Trigonal Hf3TaN3 from first principles

Hf3TaN3 was modelled from Hf3ZrN3 (R3m; itself made from Hf4N3 by substitution) by replacing Zr by Ta.

Our DFT code relaxed the cell in r2SCAN, with our DFT code's soft PAW datasets, plane waves to 500 eV, Gaussian smearing of 0.1 eV. A copy was also relaxed with the hybrid HSE06 (our DFT code), PBEsol (our DFT code) and the machine-learned potential SevenNet-0.

Computing times, on virtual CPUs of a shared AMD EPYC server
Method | k-points | One run
r2SCAN (our DFT code) | 13×13×13 | 4.2 min on 1 CPU
PBEsol (our DFT code) | 13×13×13 | 2.6 min on 1 CPU
OFR2 (VASP) | 13×13×13 | not given
r2SCAN+D3(BJ)-ATM (our DFT code) | 13×13×13 | 2 min on 1 CPU
HSE06 (our DFT code) | 11×11×11 | 57 s on 16 CPUs
HSEsol (our DFT code) | 11×11×11 | 60 s on 16 CPUs
SevenNet-0 | n/a | under 1 s on 1 CPU
One run is the wall time to compute the 7-atom cell from scratch, at fixed geometry with those k-points, plus any analysis of its bands, orbitals and charges, which differs between methods.

HSE06 tends to make a metal's bands too wide and its moments too large, so a GGA is often nearer to measurement. The density of states is a broadened average over interpolated bands, and can be 20% or more from the value at the Fermi level itself.

The crystal is trigonal (R3m). Its primitive cell in POSCAR format:
Hf3TaN3
1.0
1.5856 2.7464 0
-1.5856 2.7464 0
0 -1.8309 10.3876
N Ta Hf
3 1 3
Direct
0.4984 0.4984 0.4952
0.9979 0.9979 0.9938
0.0875 0.0875 0.2624
0.7947 0.7947 0.384
0.375 0.375 0.1249
0.6244 0.6244 0.8733
0.2071 0.2071 0.6214

Property | r2SCAN | HSE06 | PBEsol | SevenNet-0
Formation energy (eV/atom) | −1.393 | −1.310 | −1.401 | −1.342
Volume per atom (Å³) | 12.92 | 12.89 | 12.70 | 13.10
Bulk modulus (GPa) | n/a | n/a | n/a | 201
Density of states at E_F (states/eV per atom) | 0.38 | 0.26 | 0.45 | n/a
Highest phonon at Γ (cm⁻¹) | 563 | n/a | 584 | 501

It has no band gap in r2SCAN. It has none in HSE06 or HSEsol either.

At 0 K, r2SCAN finds no imaginary vibration at the zone centre.